Relaxed structures: Al5P2Sb3

One point defect at a time was put into Al5P2Sb3: Al vacancy (site 2 of 3); Al-on-Sb antisite (site 2 of 2); Cu interstitial. The perfect cell has 50 atoms. Its lattice was held, and the atoms relaxed.

A neutral Al vacancy (site 2 of 3) in Al5P2Sb3 (I-4m2), 50-atom cell, spin-polarized, relaxed in r2SCAN:
{"group": "I-4", "cell": {"a": 9.317, "c": 29.471}, "sites": [["Al", "4e", 0, 0, 0.1075], ["Al", "4e", 0, 0, 0.305], ["Al", "8g", 0.0974, 0.2979, 0.6089], ["Al", "8g", 0.0976, 0.2986, 0.1959], ["Al", "8g", 0.0987, 0.2994, 0.8045], ["Al", "8g", 0.0994, 0.297, 0.3912], ["Al", "8g", 0.1243, 0.3064, 0.9999], ["P", "4f", 0, 0.5, 0.6521], ["P", "8g", 0.1009, 0.8013, 0.1514], ["P", "8g", 0.1021, 0.7967, 0.3472], ["Sb", "2c", 0, 0.5, 0.25], ["Sb", "4f", 0, 0.5, 0.0539], ["Sb", "8g", 0.0821, 0.8368, 0.5532], ["Sb", "8g", 0.0895, 0.791, 0.9467], ["Sb", "8g", 0.0999, 0.8005, 0.7494]]}

A neutral Al vacancy (site 2 of 3) in Al5P2Sb3 (I-4m2), 50-atom cell, spin-polarized, relaxed in PBEsol:
{"group": "I-4", "cell": {"a": 9.297, "c": 29.349}, "sites": [["Al", "4e", 0, 0, 0.1945], ["Al", "4e", 0, 0, 0.3926], ["Al", "8g", 0.0956, 0.297, 0.1085], ["Al", "8g", 0.0974, 0.2986, 0.6956], ["Al", "8g", 0.0981, 0.2994, 0.3047], ["Al", "8g", 0.1002, 0.2952, 0.8916], ["Al", "8g", 0.1256, 0.3066, 0.4999], ["P", "4f", 0, 0.5, 0.1518], ["P", "8g", 0.1014, 0.8013, 0.6512], ["P", "8g", 0.1021, 0.7969, 0.8476], ["Sb", "2d", 0, 0.5, 0.75], ["Sb", "4f", 0, 0.5, 0.554], ["Sb", "8g", 0.0799, 0.8415, 0.0516], ["Sb", "8g", 0.0889, 0.7901, 0.4468], ["Sb", "8g", 0.1002, 0.8006, 0.2493]]}

A neutral Al-on-Sb antisite (site 2 of 2) in Al5P2Sb3 (I-4m2), 50-atom cell, spin-polarized, relaxed in r2SCAN:
{"group": "I-4", "cell": {"a": 9.317, "c": 29.471}, "sites": [["Al", "2b", 0, 0, 0.5], ["Al", "2c", 0, 0.5, 0.25], ["Al", "4e", 0, 0, 0.108], ["Al", "4e", 0, 0, 0.3039], ["Al", "8g", 0.0948, 0.311, 0.1928], ["Al", "8g", 0.0967, 0.2972, 0.8039], ["Al", "8g", 0.099, 0.301, 0.6089], ["Al", "8g", 0.0994, 0.3006, 0.0005], ["Al", "8g", 0.1013, 0.2974, 0.3915], ["P", "4f", 0, 0.5, 0.653], ["P", "8g", 0.0993, 0.8028, 0.3486], ["P", "8g", 0.1016, 0.8017, 0.1513], ["Sb", "4f", 0, 0.5, 0.0552], ["Sb", "8g", 0.0991, 0.7986, 0.5538], ["Sb", "8g", 0.0999, 0.799, 0.9458], ["Sb", "8g", 0.1107, 0.803, 0.7506]]}

A neutral Al-on-Sb antisite (site 2 of 2) in Al5P2Sb3 (I-4m2), 50-atom cell, spin-polarized, relaxed in PBEsol:
{"group": "I-4", "cell": {"a": 9.297, "c": 29.349}, "sites": [["Al", "2b", 0, 0, 0.5], ["Al", "2c", 0, 0.5, 0.25], ["Al", "4e", 0, 0, 0.1081], ["Al", "4e", 0, 0, 0.3039], ["Al", "8g", 0.0942, 0.3121, 0.1927], ["Al", "8g", 0.0964, 0.2969, 0.8038], ["Al", "8g", 0.0988, 0.3012, 0.6091], ["Al", "8g", 0.0992, 0.3008, 0.0007], ["Al", "8g", 0.1015, 0.297, 0.3912], ["P", "4f", 0, 0.5, 0.6532], ["P", "8g", 0.0994, 0.8031, 0.3485], ["P", "8g", 0.1017, 0.802, 0.1513], ["Sb", "4f", 0, 0.5, 0.0556], ["Sb", "8g", 0.0991, 0.7984, 0.5538], ["Sb", "8g", 0.0998, 0.7987, 0.9458], ["Sb", "8g", 0.1117, 0.8033, 0.7507]]}

A neutral Cu interstitial in Al5P2Sb3 (I-4m2), 50-atom cell, relaxed in r2SCAN:
51
Lattice="-8.3331 4.1665 0 -4.1665 -8.3331 0 -2.0833 6.2498 14.7354" pbc="T T T"
Al -8.33 -4.179 0.028
Al -4.169 0.012 0.028
Al -8.333 4.167 0.042
Sb -10.41 -4.164 1.628
Sb -6.221 -4.164 1.594
Sb -6.279 -0.003 1.594
Sb -2.089 -0.002 1.628
Sb -10.416 0 1.657
Al -6.25 -2.083 3.213
Al -6.255 2.073 3.221
Al -2.078 2.094 3.221
Al -10.414 -2.09 3.253
Al -10.418 2.09 3.253
P -12.503 -2.089 4.507
P -8.322 -2.089 4.501
P -4.178 -2.078 4.501
P -8.33 2.089 4.507
P -4.167 2.083 4.484
Al -8.332 -4.176 5.766
Al -4.176 -4.165 5.767
Al -8.324 -0.001 5.767
Al -4.168 0.009 5.766
Al -8.333 4.167 5.789
Sb -6.259 -4.184 7.377
Sb -10.416 0 7.351
Sb -6.241 0.018 7.377
Sb -10.426 4.174 7.384
Sb -6.24 4.159 7.384
Al -6.25 -2.083 8.939
Al -10.408 2.073 8.951
Al -6.249 2.086 8.999
Al -10.417 6.247 8.999
Al -6.258 6.26 8.951
P -8.333 -2.017 10.208
P -12.499 2.017 10.208
P -8.338 2.095 10.249
P -8.328 6.238 10.249
P -4.167 2.083 10.311
Al -4.17 -0.114 11.493
Al -12.488 -0.031 11.523
Al -8.345 0.031 11.523
Al -8.333 4.167 11.515
Al -4.163 4.281 11.493
Cu -4.167 2.083 12.83
Sb -10.416 0 13.145
Sb -6.254 -0.019 13.131
Sb -10.421 4.142 13.129
Sb -6.246 4.191 13.129
Sb -10.412 8.352 13.131
Al -6.194 2.085 14.726
Al -10.473 6.248 14.726

A neutral Cu interstitial in Al5P2Sb3 (I-4m2), 50-atom cell, relaxed in PBEsol:
51
Lattice="-8.3152 4.1576 0 -4.1576 -8.3152 0 -2.0788 6.2364 14.6744" pbc="T T T"
Al -8.315 -4.167 0.028
Al -4.158 0.009 0.028
Al -8.315 4.158 0.044
Sb -10.388 -4.156 1.627
Sb -6.203 -4.154 1.584
Sb -6.27 -0.004 1.584
Sb -2.085 -0.002 1.627
Sb -10.394 0 1.659
Al -6.236 -2.079 3.202
Al -6.243 2.065 3.213
Al -2.072 2.093 3.213
Al -10.392 -2.088 3.25
Al -10.396 2.088 3.25
P -12.477 -2.086 4.493
P -8.301 -2.085 4.484
P -4.172 -2.072 4.484
P -8.311 2.086 4.493
P -4.158 2.079 4.462
Al -8.314 -4.169 5.737
Al -4.17 -4.156 5.739
Al -8.303 -0.001 5.739
Al -4.159 0.011 5.737
Al -8.315 4.158 5.767
Sb -6.247 -4.181 7.348
Sb -10.394 0 7.316
Sb -6.225 0.023 7.348
Sb -6.224 4.147 7.356
Sb -10.407 4.168 7.356
Al -6.236 -2.079 8.899
Al -10.383 2.066 8.915
Al -6.247 6.249 8.915
Al -6.233 2.082 8.975
Al -10.398 6.233 8.975
P -8.315 -2 10.157
P -12.473 2 10.157
P -8.322 2.093 10.207
P -8.308 6.222 10.207
P -4.158 2.079 10.283
Al -4.161 -0.125 11.429
Al -4.154 4.283 11.429
Al -12.462 -0.037 11.473
Al -8.326 0.037 11.473
Al -8.315 4.158 11.466
Cu -4.158 2.079 12.765
Sb -10.394 0 13.09
Sb -6.233 -0.018 13.072
Sb -10.406 4.136 13.069
Sb -6.224 4.179 13.069
Sb -10.398 8.334 13.072
Al -6.173 2.08 14.665
Al -10.457 6.235 14.665
